GdAlPb (Cmcm)

The starting structure is that of SrGaSn (P63/mmc), with Sr replaced by Gd, Sn replaced by Pb, and Ga replaced by Al.

Method
VASP relaxed the atoms and the lattice in PBE+U, with PBE PAW potentials (Al, Gd, Pb_d), a 520 eV cutoff, Gaussian smearing of 0.1 eV, U = 6 eV on Gd f and 6×3×2 k-points along the computed cell's own vectors. The spins are collinear and spin–orbit coupling is left out, so no moment has an orbital part. An atom's moment is the part within a sphere round it, so the atoms' moments needn't add up to the cell's. In a test, a search of spin orders like the one below ended with antiparallel spins for three in four known antiferromagnets, and with parallel ones for seven in eight ferromagnets.

Computing times, on virtual CPUs of a shared server
Method | k-points | Work | Runs | Total CPU time
PBE+U (VASP) | 6×3×2 | 1 cell of 24 atoms, relaxed | 11 | 37 h
A total includes any relaxation, mostly from another method's geometry, and further runs for band edges, spin states, other properties or references, whose cells and meshes can differ.

The atoms moved far, or the cell changed much in shape, as it relaxed. So its bonds may not be those of the starting structure. The PBE+U formation energy is against the pure elements, each relaxed by the same method, and has no fitted corrections. In a test on known compounds, such values lay typically 0.05 eV per atom from measured enthalpies, and over 0.18 in one case of ten. It doesn't show whether the crystal is stable against other compounds.

Structure
The crystal is orthorhombic (Cmcm). Its 24-atom cell in fractional coordinates:
a, b, c = 4.827, 8.556, 15.016 Å; α, β, γ = 90°, 90°, 90°
Al 0.5 0.1624 0.8473
Al 0 0.3376 0.3473
Al 0.5 0.1624 0.6527
Al 0 0.3376 0.1527
Al 0 0.6624 0.8473
Al 0.5 0.8376 0.3473
Al 0 0.6624 0.6527
Al 0.5 0.8376 0.1527
Gd 0 0 0
Gd 0 0.0043 0.25
Gd 0 0 0.5
Gd 0 0.9957 0.75
Gd 0.5 0.5 0
Gd 0.5 0.5043 0.25
Gd 0.5 0.5 0.5
Gd 0.5 0.4957 0.75
Pb 0 0.3318 0.6107
Pb 0.5 0.1682 0.1107
Pb 0.5 0.1682 0.3893
Pb 0 0.3318 0.8893
Pb 0.5 0.8318 0.6107
Pb 0 0.6682 0.1107
Pb 0 0.6682 0.3893
Pb 0.5 0.8318 0.8893

Spin moments in μB, in the same order of atoms:
PBE+U: 0.00 0.00 0.00 0.00 0.00 0.00 0.00 0.00 6.98 6.98 6.98 6.98 −6.98 −6.98 −6.98 −6.98 0.00 0.00 0.00 0.00 0.00 0.00 0.00 0.00

Results
Net spin moment of the 24-atom cell: PBE+U gives 0.00 μB
Formation energy: PBE+U gives −0.237 eV/atom
Volume: PBE+U gives 25.84 Å³ per atom

In PBE+U the state given has antiparallel spins that cancel, and no gap or one of under 0.1 eV. Its spins started with sizes of 7 μB on Gd. The cell was doubled to hold this order. The crystal was first relaxed from a start with parallel spins, and two other patterns of signs were then tried at that geometry. The lower lay 1 meV per atom of Gd below the first state, so it was relaxed in its turn and is the one given. The first had parallel spins, with a net moment of 58.54 μB for this cell. So small a difference leaves the true order open. The relaxation kept the symmetry of the atoms and their starting spins. Any distortions of under 0.02 Å were then averaged out. The crystal started in the space group P63/mmc and ended in Cmcm. That change may belong to this one state at 0 K, and need not be seen in a sample.